Trigonal Mg2ZrTiS6 from first principles

The starting structure is that of NiTiO3 (R-3), with Ni replaced by Mg and half of the Ti replaced by Zr and O replaced by S in one ordered arrangement.

How was it computed?
Our DFT code relaxed the cell in PBE, with our DFT code's soft PAW datasets, plane waves to 420 eV, Gaussian smearing of 0.02 eV. That geometry also served for G0W0@PBE (VASP). A copy was also relaxed with the machine-learned potential PET-OMAD-S.

Computing times, on virtual CPUs of a shared Intel Xeon (Granite Rapids) server
Method | k-points | One run
PBE (our DFT code) | 5×5×5 | 60 s on 1 CPU
GLLB-SC (GPAW) | 5×5×5 | not given
HSEsol (our DFT code) | 3×3×3 | 3.6 min on 1 CPU
G0W0@PBE (VASP) | 2×2×2 | not given
PET-OMAD-S | n/a | under 1 s on 1 CPU
One run is the wall time to compute the 10-atom cell from scratch, at fixed geometry with those k-points, plus any analysis of its bands, orbitals and charges, which differs between methods.

The G0W0@PBE gap is rough, as its k-mesh is coarse. The formation energy's elemental references include the S8 molecule. A static permittivity above about 25 can be sensitive to the pseudopotential for Ti. Programs then differ by 10 to 40%, and two that agree can share an error.

What does the calculation predict?
Band gap (eV): PBE gives 1.10, G0W0@PBE gives 2.11
Formation energy (eV/atom): PBE gives −1.379, PET-OMAD-S gives −1.425
Volume per atom (Å³): PBE gives 20.37, PET-OMAD-S gives 19.65
Mean static permittivity: PBE gives 35.9

In PBE the gap is indirect; the valence edge is mainly S p; the conduction edge is mainly Ti d.

What is known of its stability?
At 0 K, PBE finds no imaginary vibration at the zone centre.

Where are the atoms?
The crystal is trigonal (R3). Its primitive cell in extended XYZ format, in Å:
10
Lattice="3.1779 -5.8229 -1.8348 0 -5.8229 3.6695 -3.1779 -5.8229 -1.8348" pbc="T T T"
Mg 0 -6.128 0
Mg 0 -11.348 0
S 1.144 -7.297 -1.986
S -2.292 -7.297 0.002
S 1.148 -7.297 1.984
S -0.999 -10.165 2.009
S 2.239 -10.165 -0.14
S -1.241 -10.165 -1.869
Ti 0 -2.74 0
Zr 0 -14.744 0